Relaxed structures: Ge2SiN4

The amount of Al in Ge2SiN4 was varied, by putting it in place of one Ge atom in cells of 28 and 14 atoms. In each cell the atoms and the lattice relaxed.

Al substituting for Ge in Ge2SiN4 (I-42d), 12.5% Al, spin-polarized, relaxed in r2SCAN (VASP):
28
Lattice="0.0056 0 6.6083 -6.7303 0 -0.0057 0 -6.7362 0" pbc="T T T"
N -1.946 -6.57 0.665
N -4.783 -0.169 0.67
Ge -0.897 -5.044 0.804
Ge -5.811 -1.67 0.822
N -1.952 -3.532 1
N -4.782 -3.205 0.987
Si -3.38 -0.009 1.651
N -6.566 -5.316 2.301
N -0.175 -1.422 2.299
Ge -5.046 -4.277 2.474
Ge -1.68 -2.466 2.477
N -3.525 -5.316 2.646
N -3.186 -1.422 2.654
Si -6.711 -0.009 3.297
N -1.409 -3.532 3.954
N -5.309 -3.205 3.96
Ge -2.464 -5.044 4.149
Ge -4.28 -1.67 4.126
N -1.415 -6.57 4.288
N -5.309 -0.169 4.278
Si -0.001 -3.382 4.968
N -3.509 -4.789 5.622
N -3.195 -1.944 5.613
Al -5.043 -5.831 5.778
Ge -1.678 -0.894 5.781
N -6.577 -4.789 5.934
N -0.161 -1.944 5.948
Si -3.355 -3.382 6.593

Al substituting for Ge in Ge2SiN4 (I-42d), 12.5% Al, spin-polarized, relaxed in PBEsol (Quantum ESPRESSO):
28
Lattice="0.0053 0 6.6133 -6.7394 0 -0.0054 0 -6.7469 0" pbc="T T T"
N -1.943 -6.584 0.67
N -4.797 -0.167 0.676
Ge -0.901 -5.052 0.805
Ge -5.82 -1.674 0.823
N -1.95 -3.533 0.999
N -4.794 -3.214 0.985
Si -3.386 -0.009 1.653
N -6.581 -5.318 2.307
N -0.172 -1.431 2.304
Ge -5.053 -4.285 2.476
Ge -1.683 -2.47 2.479
N -3.524 -5.318 2.645
N -3.193 -1.431 2.653
Si -6.72 -0.009 3.299
N -1.416 -3.533 3.959
N -5.311 -3.214 3.967
Ge -4.286 -1.674 4.129
Ge -2.464 -5.052 4.152
N -1.422 -6.584 4.287
N -5.308 -0.167 4.276
Si -0.001 -3.387 4.973
N -3.506 -4.802 5.629
N -3.203 -1.94 5.62
Al -5.05 -5.839 5.783
Ge -1.68 -0.895 5.785
N -6.594 -4.802 5.936
N -0.158 -1.94 5.95
Si -3.359 -3.387 6.598

Al substituting for Ge in Ge2SiN4 (I-42d), 25% Al, spin-polarized, relaxed in r2SCAN (VASP):
14
Lattice="-3.3642 3.3725 3.2999 3.3727 -3.3725 3.3086 3.3642 3.3725 -3.2999" pbc="T T T"
N 3.203 1.95 -0.996
Al 1.683 0.905 -0.824
Si 3.388 3.35 -0.009
N 1.96 -0.169 0.664
N 4.787 0.166 0.671
Ge 0.916 5.081 0.847
N 1.952 3.538 0.989
Si 3.351 -0.022 1.67
N 0.166 1.424 2.307
Ge 1.687 2.469 2.48
N 3.536 -1.422 2.657
N 3.208 1.424 2.654
Ge 2.459 -1.664 4.114
N 1.415 -0.169 4.297

Al substituting for Ge in Ge2SiN4 (I-42d), 25% Al, spin-polarized, relaxed in PBEsol (Quantum ESPRESSO):
14
Lattice="-3.3694 3.3801 3.3 3.3783 -3.3801 3.3091 3.3694 3.3801 -3.3" pbc="T T T"
N 3.214 1.95 -0.994
Al 1.686 0.91 -0.824
N 1.958 -0.168 0.667
N 4.799 0.163 0.675
Ge 0.921 5.092 0.846
N 1.951 3.543 0.986
Si 3.355 -0.022 1.672
N 0.164 1.433 2.309
Ge 1.69 2.474 2.481
N 3.536 -1.43 2.656
N 3.217 1.433 2.652
Si 0.026 -0.022 3.29
Ge 2.46 -1.669 4.115
N 1.423 -0.168 4.294
